Crystal record: HfRu2Ga (P4/mmm)

HfRu2Ga was modelled from HfRu2In (P4/mmm) by replacing In by Ga.

Structure relaxed by r2SCAN in our DFT code. Relaxed separately: the hybrid HSE06 (our DFT code).

Computing times, on virtual CPUs of a shared AMD EPYC server
Method | k-points | One run
r2SCAN (our DFT code) | 8×8×11 | 29 s on 1 CPU
mBEEF (VASP) | 8×8×11 | not given
rSCAN (GPAW) | 8×8×11 | not given
HSE06 (our DFT code) | 7×7×9 | 42 s on 2 CPUs
One run is the wall time to compute the 4-atom cell from scratch, at fixed geometry with those k-points, plus any analysis of its bands, orbitals and charges, which differs between methods.

The plasma energy is the unscreened one, from the bands' slopes on the Fermi surface, which was sampled on a fine grid of its own, and not on the k-mesh. It is not the plasmon's energy, which is shifted by transitions between bands. Among metals that have been measured, Drude fits to optical data mostly come within 10% of such values for simple and noble metals. They are up to about 40% lower for transition metals and their compounds, and lower still for strongly correlated ones. The mean over directions is a root mean square. Spin-orbit coupling can matter with Hf: in tests on metals with 5d elements, it lowered the plasma energy by 5% typically and 17% at most. The resistivity is only the part that phonons cause in a perfect, ordered crystal, by the Boltzmann equation with harmonic phonons and no thermal expansion. In tests, half of 74 compounds measured 1.1 to 2 times r2SCAN's value, or 1.2 to 2.1 times PBEsol's, in part from their defects. A quarter measured more, carbides often several times as much, and a few about a third less than was computed. Spin-orbit coupling is left out, and can matter with Hf: in tests with Ta, W, Re, Ir and Pt, leaving it out put the resistivity 4 to 36% low. The mean over directions is the inverse of the mean conductivity, and is near a polycrystal's value. HSE06 tends to make a metal's bands too wide and its moments too large, so a GGA is often nearer to measurement.

data_HfRu2Ga
_symmetry_space_group_name_H-M 'P4/mmm'
_symmetry_Int_Tables_number 123
_cell_length_a 4.342
_cell_length_b 4.342
_cell_length_c 3.202
_cell_angle_alpha 90
_cell_angle_beta 90
_cell_angle_gamma 90
loop_
_atom_site_label
_atom_site_fract_x
_atom_site_fract_y
_atom_site_fract_z
Ru1 0 0.5 0.5
Ga1 0.5 0.5 0
Hf1 0 0 0

Formation energy (eV/atom): r2SCAN gives −0.653, HSE06 gives −0.785
Volume per atom (Å³): r2SCAN gives 15.09, HSE06 gives 15.02
Resistivity from phonons at 300 K (mean over directions), in μΩ cm: r2SCAN gives 11.33
Drude plasma energy (mean over directions), in eV: r2SCAN gives 5.09

It has no band gap in r2SCAN, and the states at the Fermi level are mainly Ru d. It has none in HSE06 either.

At 0 K, r2SCAN finds no imaginary vibration in a supercell of 144 atoms.